Relaxed structures: MgY2O4

In MgY2O4, one Y atom in 8 (6-fold site) was replaced by Sr, Zr or Hf. All runs used one cell of 28 atoms, in which the atoms and the lattice relaxed.

MgY2O4 (Imma), relaxed in PBEsol (our DFT code):
{"group": "Imma", "cell": {"a": 6.514, "b": 6.642, "c": 8.945}, "sites": [["Mg", "4d", 0.25, 0.25, 0.75], ["O", "8h", 0, 0.0253, 0.7501], ["O", "8i", 0.2292, 0.25, 0.5132], ["Y", "4b", 0, 0, 0.5], ["Y", "4e", 0, 0.25, 0.1214]]}

MgY2O4 (Imma), relaxed in SOGGA11 (VASP):
{"group": "Imma", "cell": {"a": 6.555, "b": 6.675, "c": 9.143}, "sites": [["Mg", "4d", 0.25, 0.25, 0.75], ["O", "8h", 0, 0.022, 0.7467], ["O", "8i", 0.2328, 0.25, 0.5119], ["Y", "4b", 0, 0, 0.5], ["Y", "4e", 0, 0.25, 0.1255]]}

MgY2O4 (Imma), relaxed in HSE12 (our DFT code):
{"group": "Imma", "cell": {"a": 6.55, "b": 6.654, "c": 8.907}, "sites": [["Mg", "4d", 0.25, 0.25, 0.75], ["O", "8h", 0, 0.0248, 0.7513], ["O", "8i", 0.2281, 0.25, 0.5136], ["Y", "4b", 0, 0, 0.5], ["Y", "4e", 0, 0.25, 0.1194]]}

Sr substituting for Y (6-fold site) in MgY2O4 (Imma), 1 in 8, spin-polarized, relaxed in PBEsol (our DFT code):
{"group": "P2/m", "cell": {"a": 6.707, "b": 6.599, "c": 8.889, "beta": 90.07}, "sites": [["Mg", "4o", 0.2534, 0.2489, 0.7491], ["O", "2m", 0.0215, 0, 0.7517], ["O", "2m", 0.4715, 0, 0.748], ["O", "2n", 0.0401, 0.5, 0.7277], ["O", "2n", 0.4853, 0.5, 0.7455], ["O", "4o", 0.2507, 0.2238, 0.5128], ["O", "4o", 0.2662, 0.2608, 0.9808], ["Sr", "1b", 0, 0.5, 0], ["Y", "1c", 0, 0, 0.5], ["Y", "1e", 0.5, 0.5, 0], ["Y", "1g", 0.5, 0, 0.5], ["Y", "2m", 0.2562, 0, 0.1189], ["Y", "2n", 0.2448, 0.5, 0.3878]]}

Sr substituting for Y (6-fold site) in MgY2O4 (Imma), 1 in 8, spin-polarized, relaxed in SOGGA11 (VASP):
{"group": "P2/m", "cell": {"a": 6.775, "b": 6.677, "c": 9.073, "beta": 90.22}, "sites": [["Mg", "4o", 0.2568, 0.2505, 0.7485], ["O", "2m", 0.0093, 0, 0.7486], ["O", "2m", 0.4737, 0, 0.7445], ["O", "2n", 0.0381, 0.5, 0.7289], ["O", "2n", 0.4958, 0.5, 0.7486], ["O", "4o", 0.2514, 0.2261, 0.5135], ["O", "4o", 0.2688, 0.2573, 0.9795], ["Sr", "1b", 0, 0.5, 0], ["Y", "1c", 0, 0, 0.5], ["Y", "1e", 0.5, 0.5, 0], ["Y", "1g", 0.5, 0, 0.5], ["Y", "2m", 0.2618, 0, 0.1195], ["Y", "2n", 0.2419, 0.5, 0.3868]]}

Sr substituting for Y (6-fold site) in MgY2O4 (Imma), 1 in 8, spin-polarized, relaxed in r2SCAN (our DFT code):
{"group": "P2/m", "cell": {"a": 6.745, "b": 6.638, "c": 8.902, "beta": 90.05}, "sites": [["Mg", "4o", 0.2542, 0.2479, 0.7494], ["O", "2m", 0.0222, 0, 0.7526], ["O", "2m", 0.4711, 0, 0.7484], ["O", "2n", 0.0413, 0.5, 0.7269], ["O", "2n", 0.4848, 0.5, 0.7443], ["O", "4o", 0.2508, 0.2237, 0.514], ["O", "4o", 0.2664, 0.2611, 0.9797], ["Sr", "1b", 0, 0.5, 0], ["Y", "1c", 0, 0, 0.5], ["Y", "1e", 0.5, 0.5, 0], ["Y", "1g", 0.5, 0, 0.5], ["Y", "2m", 0.2553, 0, 0.1174], ["Y", "2n", 0.246, 0.5, 0.3887]]}

Sr substituting for Y (6-fold site) in MgY2O4 (Imma), 1 in 8, spin-polarized, relaxed in HSE06 (our DFT code):
{"group": "P2/m", "cell": {"a": 6.762, "b": 6.636, "c": 8.861, "beta": 90.01}, "sites": [["Mg", "4o", 0.2595, 0.2375, 0.2464], ["O", "2m", 0.0239, 0, 0.2471], ["O", "2m", 0.4748, 0, 0.2513], ["O", "2n", 0.038, 0.5, 0.2681], ["O", "2n", 0.4833, 0.5, 0.2575], ["O", "4o", 0.2501, 0.2253, 0.4852], ["O", "4o", 0.2663, 0.2635, 0.0172], ["Sr", "1b", 0, 0.5, 0], ["Y", "1c", 0, 0, 0.5], ["Y", "1e", 0.5, 0.5, 0], ["Y", "1g", 0.5, 0, 0.5], ["Y", "2m", 0.2549, 0, 0.8829], ["Y", "2n", 0.253, 0.5, 0.6111]]}

Sr substituting for Y (6-fold site) in MgY2O4 (Imma), 1 in 8, spin-polarized, relaxed in HSE12 (our DFT code):
{"group": "P2/m", "cell": {"a": 6.757, "b": 6.631, "c": 8.835, "beta": 90.03}, "sites": [["Mg", "4o", 0.2597, 0.2376, 0.7537], ["O", "2m", 0.0251, 0, 0.7534], ["O", "2m", 0.4752, 0, 0.749], ["O", "2n", 0.0369, 0.5, 0.7322], ["O", "2n", 0.4814, 0.5, 0.7418], ["O", "4o", 0.25, 0.2251, 0.5145], ["O", "4o", 0.2663, 0.2637, 0.983], ["Sr", "1b", 0, 0.5, 0], ["Y", "1c", 0, 0, 0.5], ["Y", "1e", 0.5, 0.5, 0], ["Y", "1g", 0.5, 0, 0.5], ["Y", "2m", 0.254, 0, 0.117], ["Y", "2n", 0.2545, 0.5, 0.3891]]}

Zr substituting for Y (6-fold site) in MgY2O4 (Imma), 1 in 8, spin-polarized, relaxed in PBEsol (our DFT code):
{"group": "P2/m", "cell": {"a": 6.572, "b": 6.498, "c": 8.952, "beta": 90.17}, "sites": [["Mg", "4o", 0.2496, 0.2486, 0.249], ["O", "2m", 0.0287, 0, 0.2509], ["O", "2m", 0.4744, 0, 0.2478], ["O", "2n", 0.0205, 0.5, 0.2354], ["O", "2n", 0.4679, 0.5, 0.2481], ["O", "4o", 0.2367, 0.2737, 0.0136], ["O", "4o", 0.2494, 0.2343, 0.4855], ["Y", "1c", 0, 0, 0.5], ["Y", "1e", 0.5, 0.5, 0], ["Y", "1g", 0.5, 0, 0.5], ["Y", "2m", 0.2452, 0, 0.8795], ["Y", "2n", 0.2528, 0.5, 0.6272], ["Zr", "1b", 0, 0.5, 0]]}

Zr substituting for Y (6-fold site) in MgY2O4 (Imma), 1 in 8, spin-polarized, relaxed in SOGGA11 (VASP):
{"group": "P2/m", "cell": {"a": 6.578, "b": 6.555, "c": 9.125, "beta": 90.16}, "sites": [["Mg", "4o", 0.2505, 0.2471, 0.248], ["O", "2m", 0.0267, 0, 0.2549], ["O", "2m", 0.4788, 0, 0.2517], ["O", "2n", 0.0185, 0.5, 0.2328], ["O", "2n", 0.4709, 0.5, 0.2457], ["O", "4o", 0.2372, 0.2663, 0.0148], ["O", "4o", 0.2494, 0.237, 0.4879], ["Y", "1c", 0, 0, 0.5], ["Y", "1e", 0.5, 0.5, 0], ["Y", "1g", 0.5, 0, 0.5], ["Y", "2m", 0.2437, 0, 0.8766], ["Y", "2n", 0.2526, 0.5, 0.6303], ["Zr", "1b", 0, 0.5, 0]]}

Zr substituting for Y (6-fold site) in MgY2O4 (Imma), 1 in 8, spin-polarized, relaxed in r2SCAN (our DFT code):
{"group": "P2/m", "cell": {"a": 6.592, "b": 6.549, "c": 8.954, "beta": 90.22}, "sites": [["Mg", "4o", 0.2493, 0.2485, 0.2489], ["O", "2m", 0.0284, 0, 0.2503], ["O", "2m", 0.4736, 0, 0.2472], ["O", "2n", 0.0211, 0.5, 0.2366], ["O", "2n", 0.4674, 0.5, 0.2495], ["O", "4o", 0.2371, 0.2726, 0.0157], ["O", "4o", 0.2494, 0.2334, 0.485], ["Y", "1c", 0, 0, 0.5], ["Y", "1e", 0.5, 0.5, 0], ["Y", "1g", 0.5, 0, 0.5], ["Y", "2m", 0.2457, 0, 0.8819], ["Y", "2n", 0.2528, 0.5, 0.6254], ["Zr", "1b", 0, 0.5, 0]]}

Zr substituting for Y (6-fold site) in MgY2O4 (Imma), 1 in 8, spin-polarized, relaxed in HSE06 (our DFT code):
{"group": "P2/m", "cell": {"a": 6.588, "b": 6.531, "c": 8.959, "beta": 90.24}, "sites": [["Mg", "4o", 0.2495, 0.2483, 0.2488], ["O", "2m", 0.0276, 0, 0.2508], ["O", "2m", 0.4753, 0, 0.2478], ["O", "2n", 0.0188, 0.5, 0.2352], ["O", "2n", 0.4685, 0.5, 0.2486], ["O", "4o", 0.2367, 0.274, 0.0139], ["O", "4o", 0.2494, 0.2335, 0.4854], ["Y", "1c", 0, 0, 0.5], ["Y", "1e", 0.5, 0.5, 0], ["Y", "1g", 0.5, 0, 0.5], ["Y", "2m", 0.2457, 0, 0.8809], ["Y", "2n", 0.253, 0.5, 0.6259], ["Zr", "1b", 0, 0.5, 0]]}

Zr substituting for Y (6-fold site) in MgY2O4 (Imma), 1 in 8, spin-polarized, relaxed in HSE12 (our DFT code):
{"group": "P2/m", "cell": {"a": 6.579, "b": 6.524, "c": 8.942, "beta": 90.23}, "sites": [["Mg", "4o", 0.2495, 0.2484, 0.2489], ["O", "2m", 0.0277, 0, 0.2507], ["O", "2m", 0.4754, 0, 0.2477], ["O", "2n", 0.0187, 0.5, 0.2353], ["O", "2n", 0.4682, 0.5, 0.2487], ["O", "4o", 0.2367, 0.2741, 0.0141], ["O", "4o", 0.2494, 0.2333, 0.4853], ["Y", "1c", 0, 0, 0.5], ["Y", "1e", 0.5, 0.5, 0], ["Y", "1g", 0.5, 0, 0.5], ["Y", "2m", 0.2456, 0, 0.8812], ["Y", "2n", 0.2531, 0.5, 0.6258], ["Zr", "1b", 0, 0.5, 0]]}

Hf substituting for Y (6-fold site) in MgY2O4 (Imma), 1 in 8, spin-polarized, relaxed in PBEsol (our DFT code) (doubtful):
{"group": "P2/m", "cell": {"a": 6.59, "b": 6.464, "c": 8.971, "beta": 90.39}, "sites": [["Hf", "1b", 0, 0.5, 0], ["Mg", "4o", 0.2485, 0.2487, 0.2488], ["O", "2m", 0.0287, 0, 0.2505], ["O", "2m", 0.472, 0, 0.2476], ["O", "2n", 0.0189, 0.5, 0.2323], ["O", "2n", 0.4678, 0.5, 0.2465], ["O", "4o", 0.2334, 0.2782, 0.0102], ["O", "4o", 0.2492, 0.2358, 0.4843], ["Y", "1c", 0, 0, 0.5], ["Y", "1e", 0.5, 0.5, 0], ["Y", "1g", 0.5, 0, 0.5], ["Y", "2m", 0.2477, 0, 0.8768], ["Y", "2n", 0.2527, 0.5, 0.6284]]}

Hf substituting for Y (6-fold site) in MgY2O4 (Imma), 1 in 8, spin-polarized, relaxed in SOGGA11 (VASP):
{"group": "P2/m", "cell": {"a": 6.625, "b": 6.509, "c": 9.109, "beta": 90.16}, "sites": [["Hf", "1b", 0, 0.5, 0], ["Mg", "4o", 0.25, 0.2474, 0.2489], ["O", "2m", 0.0369, 0, 0.2509], ["O", "2m", 0.4721, 0, 0.2462], ["O", "2n", 0.0148, 0.5, 0.2292], ["O", "2n", 0.4708, 0.5, 0.243], ["O", "4o", 0.2332, 0.2778, 0.0051], ["O", "4o", 0.2497, 0.2431, 0.4806], ["Y", "1c", 0, 0, 0.5], ["Y", "1e", 0.5, 0.5, 0], ["Y", "1g", 0.5, 0, 0.5], ["Y", "2m", 0.2415, 0, 0.8669], ["Y", "2n", 0.2546, 0.5, 0.6287]]}
